Relaxed structures: Co2MnGa

In Co2MnGa, every Ga atom was replaced by Si, Ti, Ge or Sb. Each began in the structure of Co2MnGa, and the atoms and the lattice relaxed within its symmetry.

Co2MnSb (Fm-3m), held on the lattice of Co2MnGa, spin-polarized, relaxed in PBEsol (VASP):
{"group": "Fm-3m", "cell": {"a": 5.633}, "sites": [["Co", "8c", 0.25, 0.25, 0.25], ["Mn", "4b", 0, 0, 0.5], ["Sb", "4a", 0, 0, 0]]}
